Trigonal In2Ga2NSb3 from first principles

This crystal was built from In2Ga2AsSb3 (P3m1; itself made from GaSb by substitution) by replacing As by N.

VASP relaxed the cell in r2SCAN, with PBE PAW potentials (N, Ga_d, In_d, Sb), a 520 eV cutoff, Gaussian smearing of 0.1 eV. A copy was also relaxed with PBEsol (VASP) and the machine-learned potential PET-OMat-S.

Computing times, on virtual CPUs of a shared AMD EPYC server
Method | k-points | One run
r2SCAN (VASP) | 10×10×3 | 5.4 min on 2 CPUs
PBEsol (VASP) | 10×10×3 | 4.2 min on 1 CPU
LAK (VASP) | 10×10×3 | 14 min on 2 CPUs
HSE06 (VASP) | 6×6×2 | 23 min on 16 CPUs
PET-OMat-S | n/a | under 1 s on 1 CPU
One run is the wall time to compute the 8-atom cell from scratch, at fixed geometry with those k-points, plus any analysis of its bands, orbitals and charges, which differs between methods.

A machine-learned potential finds that this structure, once disturbed, distorts and gains at least 219 meV per atom. The density of states is a broadened average over interpolated bands, and can be 20% or more from the value at the Fermi level itself.

Property | Method and value
Formation energy (eV/atom) | r2SCAN gives 0.178, PBEsol gives 0.258, PET-OMat-S gives 0.233
Volume per atom (Å³) | r2SCAN gives 27.47, PBEsol gives 26.98, PET-OMat-S gives 28.59
Density of states at E_F (states/eV per atom) | r2SCAN gives 0.24, PBEsol gives 0.32
Highest phonon at Γ (cm⁻¹) | PBEsol gives 520, PET-OMat-S gives 497

It has no band gap in r2SCAN.

At 0 K, r2SCAN finds a vibration that is very soft or unstable. In r2SCAN it is unstable against its elements.

The crystal is trigonal (P3m1). Its primitive cell in fractional coordinates:
a, b, c = 4.235, 4.235, 14.148 Å; α, β, γ = 90°, 90°, 120°
Ga 0.6667 0.3333 0.2259
Ga 0.3333 0.6667 0.4814
N 0.3333 0.6667 0.1976
In 0.3333 0.6667 0.0471
In 0.6667 0.3333 0.7574
Sb 0.6667 0.3333 0.4166
Sb 0.6667 0.3333 0.9541
Sb 0.3333 0.6667 0.6696